Crystal record: Fe2CoNi4 (I4/mmm)

The starting structure is that of Ni (Fm-3m), with 1/7 of the Ni replaced by Co and 2/7 of the Ni replaced by Fe in one ordered arrangement.

We optimised the atoms and lattice with plane-wave r2SCAN in our DFT code, keeping the symmetry. For comparison we relaxed it with PBEsol (our DFT code) and the machine-learned potential MACE-MPA-0.

Computing times, on virtual CPUs of a shared AMD EPYC server
Method | k-points | One run
r2SCAN (our DFT code) | 15×15×15 | 3 min on 2 CPUs
r2SCAN (VASP) | 15×15×15 | not given
PBEsol (our DFT code) | 15×15×15 | 1.7 min on 2 CPUs
r2SCAN+rVV10 (our DFT code) | 15×15×15 | 99 s on 2 CPUs
MACE-MPA-0 | n/a | under 1 s on 1 CPU
PBEsol+DMFT (w2dynamics) | 14×14×14 | not given
One run is the wall time to compute the 7-atom cell from scratch, at fixed geometry with those k-points, plus any analysis of its bands, orbitals and charges, which differs between methods. DMFT's k-points and times are for primitive cells, which can have fewer atoms, and one run covers its bands and all the iterations of its loop.

r2SCAN tends to overstate a metal's moments. Bulk Fe2CoNi4 was computed with parallel spins. At its relaxed geometry under PBEsol, the lower of two antiparallel starts ends within 15 meV per magnetic atom, so the true order is left open.

Formation energy (eV/atom): r2SCAN gives −0.020, PBEsol gives 0.003, MACE-MPA-0 gives −0.003
Spin moment per atom (μB): r2SCAN gives 1.45, PBEsol gives 1.26
Volume per atom (Å³): r2SCAN gives 10.93, PBEsol gives 10.59, MACE-MPA-0 gives 11.27
Bulk modulus (GPa): PBEsol gives 208, MACE-MPA-0 gives 179

It has no band gap in r2SCAN. Dynamical mean-field theory (PBEsol+DMFT in w2dynamics; U = 7.3 eV and J = 0.88 eV on Co d; U = 6.6 eV and J = 0.82 eV on Fe d; U = 8.5 eV and J = 0.93 eV on Ni d) describes the paramagnet at 600 K. Such results depend on U and J. The paramagnet is a bad metal, in which d electrons of Fe scatter too strongly to form quasiparticles, so it has no mass enhancement. It has unscreened d moments of up to 2.1 μB.

At 0 K, PBEsol finds no imaginary vibration at the zone centre.

The crystal is tetragonal (I4/mmm). Its primitive cell in JSON:
{"lattice_angstrom": [[0.0, -2.4696, 0.0], [-2.4696, 0.0, 0.0], [1.2348, -1.2348, -12.541]], "species": ["Fe", "Fe", "Co", "Ni", "Ni", "Ni", "Ni"], "fractional": [[0.4259, 0.5741, 0.1481], [0.5741, 0.4259, 0.8519], [0.0, 0.0, 0.0], [0.8538, 0.1462, 0.2925], [0.2842, 0.7158, 0.4317], [0.7158, 0.2842, 0.5683], [0.1462, 0.8538, 0.7075]]}